Relaxed structures: HfZr4Ti2N7

The amount of C in HfZr4Ti2N7 was varied, by putting it in place of one N atom (site 2 of 7) in cells of 42 and 14 atoms. In each cell the atoms and the lattice relaxed.

HfZr4Ti2N7 (R3m), relaxed in PBEsol:
{"group": "R3m", "cell": {"a": 3.152, "c": 53.881}, "sites": [["Hf", "3a", 0, 0, 0.2134], ["N", "3a", 0, 0, 0.0035], ["N", "3a", 0, 0, 0.1394], ["N", "3a", 0, 0, 0.2875], ["N", "3a", 0, 0, 0.4294], ["N", "3a", 0, 0, 0.5704], ["N", "3a", 0, 0, 0.7136], ["N", "3a", 0, 0, 0.8561], ["Ti", "3a", 0, 0, 0.3584], ["Ti", "3a", 0, 0, 0.7848], ["Zr", "3a", 0, 0, 0.0714], ["Zr", "3a", 0, 0, 0.4972], ["Zr", "3a", 0, 0, 0.6455], ["Zr", "3a", 0, 0, 0.9293]]}

HfZr4Ti2N7 (R3m), relaxed in HSE06:
{"group": "R3m", "cell": {"a": 3.157, "c": 54.032}, "sites": [["Hf", "3a", 0, 0, 0.7865], ["N", "3a", 0, 0, 0.1439], ["N", "3a", 0, 0, 0.2865], ["N", "3a", 0, 0, 0.4296], ["N", "3a", 0, 0, 0.5706], ["N", "3a", 0, 0, 0.7123], ["N", "3a", 0, 0, 0.8608], ["N", "3a", 0, 0, 0.9964], ["Ti", "3a", 0, 0, 0.2152], ["Ti", "3a", 0, 0, 0.6415], ["Zr", "3a", 0, 0, 0.0706], ["Zr", "3a", 0, 0, 0.3544], ["Zr", "3a", 0, 0, 0.5029], ["Zr", "3a", 0, 0, 0.9286]]}

C substituting for N (site 2 of 7) in HfZr4Ti2N7 (R3m), 4.76% C, relaxed in r2SCAN:
42
Lattice="-0.0005 -5.5088 -0.0015 -4.7701 2.754 0.0031 1.5987 -0.923 -18.1034" pbc="T T T"
N 0.007 -3.678 -17.907
N -1.582 -0.922 -17.905
N -3.169 1.829 -17.904
Ti -3.17 -1.843 -16.73
Ti 0.01 -1.842 -16.732
Ti -1.585 0.915 -16.707
N -1.584 -2.757 -15.543
N -3.175 -0.005 -15.541
N 0.01 -0.006 -15.543
Zr 0.007 -3.675 -14.224
Zr -1.584 -0.923 -14.222
Zr -3.174 1.833 -14.217
N -3.175 -1.84 -12.887
N 0.005 -1.84 -12.888
N -1.583 0.914 -12.888
Ti -1.584 -2.757 -11.679
Ti -3.175 -0.004 -11.678
Ti 0.006 -0.004 -11.679
N 0.004 -3.675 -10.534
N -1.585 -0.921 -10.533
N -3.176 1.833 -10.53
Zr -3.177 -1.838 -9.208
Zr 0.003 -1.839 -9.209
Zr -1.586 0.916 -9.211
N -1.585 -2.756 -7.805
N -3.176 -0.005 -7.803
N 0.001 0 -7.805
Hf 0.003 -3.675 -6.518
Hf -1.586 -0.92 -6.517
Hf -3.175 1.833 -6.529
N -3.178 -1.842 -5.253
N 0.006 -1.836 -5.254
N -1.591 0.919 -5.252
Zr -1.602 -2.764 -3.838
Zr -3.178 0.014 -3.836
Zr 0.014 -0.008 -3.839
N 0.001 -3.674 -2.494
N -1.589 -0.919 -2.492
C -3.178 1.835 -2.49
Zr -3.18 -1.854 -1.153
Zr 0.015 -1.828 -1.154
Zr -1.603 0.925 -1.15

C substituting for N (site 2 of 7) in HfZr4Ti2N7 (R3m), 4.76% C, relaxed in PBEsol:
42
Lattice="-0.0001 -5.469 -0.0018 -4.7361 2.7344 0.0036 1.5889 -0.9174 -17.9764" pbc="T T T"
N 0.007 -3.654 -17.774
N -1.569 -0.913 -17.772
N -3.143 1.815 -17.771
Ti -3.147 -1.83 -16.611
Ti 0.011 -1.828 -16.613
Ti -1.571 0.907 -16.595
N -1.571 -2.738 -15.439
N -3.151 -0.006 -15.437
N 0.011 -0.006 -15.439
Zr 0.008 -3.65 -14.122
Zr -1.571 -0.917 -14.12
Zr -3.15 1.819 -14.116
N -3.151 -1.827 -12.791
N 0.007 -1.827 -12.792
N -1.571 0.907 -12.792
Ti -1.572 -2.739 -11.605
Ti -3.15 -0.004 -11.603
Ti 0.008 -0.004 -11.605
N 0.006 -3.649 -10.465
N -1.573 -0.915 -10.463
N -3.152 1.82 -10.46
Zr -3.153 -1.825 -9.141
Zr 0.004 -1.826 -9.143
Zr -1.575 0.909 -9.143
N -1.572 -2.736 -7.763
N -3.153 -0.005 -7.762
N 0.001 -0.001 -7.763
Hf 0.004 -3.649 -6.475
Hf -1.575 -0.914 -6.473
Hf -3.152 1.82 -6.481
N -3.154 -1.83 -5.202
N 0.007 -1.822 -5.204
N -1.58 0.912 -5.202
Zr -1.584 -2.74 -3.813
Zr -3.155 0.007 -3.811
Zr 0.008 -0.005 -3.814
N 0.001 -3.647 -2.476
N -1.577 -0.912 -2.474
C -3.156 1.822 -2.473
Zr -3.157 -1.833 -1.139
Zr 0.009 -1.818 -1.141
Zr -1.586 0.915 -1.138

C substituting for N (site 2 of 7) in HfZr4Ti2N7 (R3m), 4.76% C, relaxed in HSE06:
42
Lattice="-0.0004 -5.4808 -0.0014 -4.7459 2.74 0.0028 1.5899 -0.9179 -18.0165" pbc="T T T"
N 0.007 -3.657 -17.813
N -1.576 -0.919 -17.812
N -3.153 1.821 -17.814
Ti -3.146 -1.836 -16.648
Ti 0.017 -1.838 -16.649
Ti -1.59 0.918 -16.618
N -1.579 -2.743 -15.475
N -3.16 -0.002 -15.473
N 0.013 -0.007 -15.476
Zr 0.007 -3.653 -14.165
Zr -1.579 -0.92 -14.163
Zr -3.158 1.823 -14.145
N -3.16 -1.828 -12.822
N 0.003 -1.83 -12.823
N -1.574 0.909 -12.824
Ti -1.571 -2.739 -11.624
Ti -3.16 -0.011 -11.622
Ti 0.003 -0.002 -11.626
N 0.004 -3.656 -10.496
N -1.578 -0.916 -10.494
N -3.16 1.825 -10.491
Zr -3.161 -1.827 -9.168
Zr 0.001 -1.83 -9.169
Zr -1.577 0.911 -9.174
N -1.577 -2.742 -7.778
N -3.16 -0.004 -7.777
N 0 0 -7.777
Hf 0.003 -3.656 -6.485
Hf -1.579 -0.915 -6.483
Hf -3.159 1.824 -6.502
N -3.162 -1.834 -5.215
N 0.007 -1.826 -5.217
N -1.584 0.915 -5.215
Zr -1.596 -2.751 -3.814
Zr -3.162 0.017 -3.812
Zr 0.015 -0.009 -3.816
N 0 -3.655 -2.477
N -1.581 -0.913 -2.475
C -3.161 1.825 -2.472
Zr -3.165 -1.846 -1.147
Zr 0.016 -1.817 -1.149
Zr -1.596 0.922 -1.136

C substituting for N (site 2 of 7) in HfZr4Ti2N7 (R3m), 14.3% C, relaxed in r2SCAN:
14
Lattice="-3.1914 0 0 1.5957 -2.7638 0 1.5957 0.9213 18.1305" pbc="T T T"
N 0 0 0.23
Ti -1.596 -0.921 1.404
N 0 -1.843 2.578
Zr 0 0 3.903
N -1.596 -0.921 5.23
Ti 0 -1.843 6.428
N 0 0 7.582
Zr -1.596 -0.921 8.9
N 0 -1.843 10.3
Hf 0 0 11.571
N 1.596 -0.921 12.837
Zr 0 -1.843 14.29
C 0 0 15.621
Zr 1.596 -0.921 16.973

C substituting for N (site 2 of 7) in HfZr4Ti2N7 (R3m), 14.3% C, relaxed in PBEsol:
14
Lattice="-3.1684 0 0 1.5842 -2.7439 0 1.5842 0.9146 17.9985" pbc="T T T"
N 0 0 0.231
Ti -1.584 -0.915 1.394
N 0 -1.829 2.554
Zr 0 0 3.875
N -1.584 -0.915 5.197
Ti 0 -1.829 6.375
N 0 0 7.522
Zr -1.584 -0.915 8.837
N 0 -1.829 10.212
Hf 0 0 11.487
N 1.584 -0.915 12.759
Zr 0 -1.829 14.179
C 0 0 15.511
Zr 1.584 -0.915 16.857

C substituting for N (site 2 of 7) in HfZr4Ti2N7 (R3m), 14.3% C, relaxed in HSE06:
14
Lattice="-3.1753 0 0 1.5877 -2.7499 0 1.5877 0.9166 18.0449" pbc="T T T"
N 0 0 0.235
Ti -1.588 -0.917 1.406
N 0 -1.833 2.557
Zr 0 0 3.881
N -1.588 -0.917 5.213
Ti 0 -1.833 6.395
N 0 0 7.531
Zr -1.588 -0.917 8.853
N 0 -1.833 10.241
Hf 0 0 11.515
N 1.588 -0.917 12.788
Zr 0 -1.833 14.227
C 0 0 15.554
Zr 1.588 -0.917 16.896
